Relaxed structures: Ag3AsO4

In Ag3AsO4, one As atom in 4 was replaced by Fe, Ga or Se. All runs used one cell of 32 atoms, in which the atoms and the lattice relaxed.

Fe substituting for As in Ag3AsO4 (P-43n), 1 in 4, spin-polarized, relaxed in r2SCAN:
{"group": "F23", "cell": {"a": 12.226}, "sites": [["Ag", "48h", 0.0016, 0.1245, 0.2474], ["As", "4b", 0, 0, 0.5], ["As", "4c", 0.25, 0.25, 0.25], ["As", "4d", 0.25, 0.25, 0.75], ["Fe", "4a", 0, 0, 0], ["O", "16e", 0.0805, 0.0805, 0.5805], ["O", "16e", 0.0821, 0.0821, 0.0821], ["O", "16e", 0.1695, 0.1695, 0.3305], ["O", "16e", 0.1696, 0.1696, 0.8304]]}

Fe substituting for As in Ag3AsO4 (P-43n), 1 in 4, spin-polarized, relaxed in PBEsol:
{"group": "F23", "cell": {"a": 12.13}, "sites": [["Ag", "48h", 0.0017, 0.1256, 0.2474], ["As", "4b", 0, 0, 0.5], ["As", "4c", 0.25, 0.25, 0.25], ["As", "4d", 0.25, 0.25, 0.75], ["Fe", "4a", 0, 0, 0], ["O", "16e", 0.0815, 0.0815, 0.0815], ["O", "16e", 0.082, 0.082, 0.582], ["O", "16e", 0.168, 0.168, 0.332], ["O", "16e", 0.1681, 0.1681, 0.8319]]}

Ga substituting for As in Ag3AsO4 (P-43n), 1 in 4, relaxed in r2SCAN:
{"group": "F23", "cell": {"a": 12.192}, "sites": [["Ag", "48h", 0.0016, 0.1183, 0.2461], ["As", "4b", 0, 0, 0.5], ["As", "4c", 0.25, 0.25, 0.25], ["As", "4d", 0.25, 0.25, 0.75], ["Ga", "4a", 0, 0, 0], ["O", "16e", 0.0809, 0.0809, 0.5809], ["O", "16e", 0.0876, 0.0876, 0.0876], ["O", "16e", 0.1693, 0.1693, 0.3307], ["O", "16e", 0.1694, 0.1694, 0.8306]]}

Ga substituting for As in Ag3AsO4 (P-43n), 1 in 4, relaxed in PBEsol:
{"group": "F23", "cell": {"a": 12.106}, "sites": [["Ag", "48h", 0.0016, 0.1181, 0.2463], ["As", "4b", 0, 0, 0.5], ["As", "4c", 0.25, 0.25, 0.25], ["As", "4d", 0.25, 0.25, 0.75], ["Ga", "4a", 0, 0, 0], ["O", "16e", 0.0823, 0.0823, 0.5823], ["O", "16e", 0.0887, 0.0887, 0.0887], ["O", "16e", 0.168, 0.168, 0.332], ["O", "16e", 0.168, 0.168, 0.832]]}

Se substituting for As in Ag3AsO4 (P-43n), 1 in 4, relaxed in r2SCAN:
{"group": "F23", "cell": {"a": 12.347}, "sites": [["Ag", "48h", 0.0009, 0.1299, 0.7466], ["As", "4b", 0, 0, 0.5], ["As", "4c", 0.25, 0.25, 0.25], ["As", "4d", 0.25, 0.25, 0.75], ["O", "16e", 0.0782, 0.0782, 0.0782], ["O", "16e", 0.0796, 0.0796, 0.5796], ["O", "16e", 0.17, 0.17, 0.83], ["O", "16e", 0.1701, 0.1701, 0.3299], ["Se", "4a", 0, 0, 0]]}

Se substituting for As in Ag3AsO4 (P-43n), 1 in 4, relaxed in PBEsol:
{"group": "F23", "cell": {"a": 12.243}, "sites": [["Ag", "48h", 0.0006, 0.1299, 0.7471], ["As", "4b", 0, 0, 0.5], ["As", "4c", 0.25, 0.25, 0.25], ["As", "4d", 0.25, 0.25, 0.75], ["O", "16e", 0.0801, 0.0801, 0.0801], ["O", "16e", 0.081, 0.081, 0.581], ["O", "16e", 0.1686, 0.1686, 0.8314], ["O", "16e", 0.1687, 0.1687, 0.3313], ["Se", "4a", 0, 0, 0]]}
